Orthorhombic VFeSi from first principles

The starting structure is that of TaCoSi (Pnma), with Ta replaced by V, and Co replaced by Fe.

Method
VASP relaxed the atoms and the lattice in PBE, with PBE PAW potentials (Si, V_pv, Fe_pv), a 520 eV cutoff, Gaussian smearing of 0.1 eV and 5×7×4 k-points along the computed cell's own vectors. The spins are collinear and spin–orbit coupling is left out, so no moment has an orbital part. An atom's moment is the part within a sphere round it, so the atoms' moments needn't add up to the cell's. In a test, a search of spin orders like the one below ended with antiparallel spins for three in four known antiferromagnets, and with parallel ones for seven in eight ferromagnets.

Computing times, on virtual CPUs of a shared Intel Xeon server
Method | k-points | Work | Runs | Total CPU time
PBE (VASP) | 5×7×4 | 1 cell of 12 atoms, relaxed | 6 | 4.2 h
A total includes any relaxation, mostly from another method's geometry, and further runs for band edges, spin states, other properties or references, whose cells and meshes can differ.

The PBE formation energy is against the pure elements, each relaxed by the same method, and has no fitted corrections. In a test on known compounds, such values lay typically 0.05 eV per atom from measured enthalpies, and over 0.18 in one case of ten. It doesn't show whether the crystal is stable against other compounds.

Results
Property | Method and value
Net spin moment of the 12-atom cell | PBE gives 1.31 μB
Formation energy | PBE gives −0.477 eV/atom
Volume | PBE gives 12.17 Å³ per atom

In PBE the state given has parallel spins, and no gap or one of under 0.1 eV. Its spins started with sizes of 2.5 μB on V and 3 μB on Fe. The crystal was first relaxed from a start with parallel spins, and two other patterns of signs were then tried at that geometry. The first state is the one given. The nearest other had no atom with a moment of 0.1 μB or more, with a net moment of 0.00 μB for this cell, and lay within 1 meV per atom of Fe or V of it, above or below. So small a difference leaves the true order open. The relaxation kept the symmetry of the atoms and their starting spins. Any distortions of under 0.02 Å were then averaged out.

Structure
The crystal is orthorhombic (Pnma). Its 12-atom cell in POSCAR format:
VFeSi
1.0
5.8584 0 0
0 3.6659 0
0 0 6.798
Si V Fe
4 4 4
Direct
0.7678 0.25 0.3793
0.2678 0.25 0.1207
0.2322 0.75 0.6207
0.7322 0.75 0.8793
0.0213 0.25 0.8109
0.5213 0.25 0.6891
0.9787 0.75 0.1891
0.4787 0.75 0.3109
0.1505 0.25 0.4407
0.6505 0.25 0.0593
0.8495 0.75 0.5593
0.3495 0.75 0.9407

Spin moments in μB, in the same order of atoms:
PBE: −0.01 −0.01 −0.01 −0.01 0.11 0.11 0.11 0.11 0.21 0.21 0.21 0.21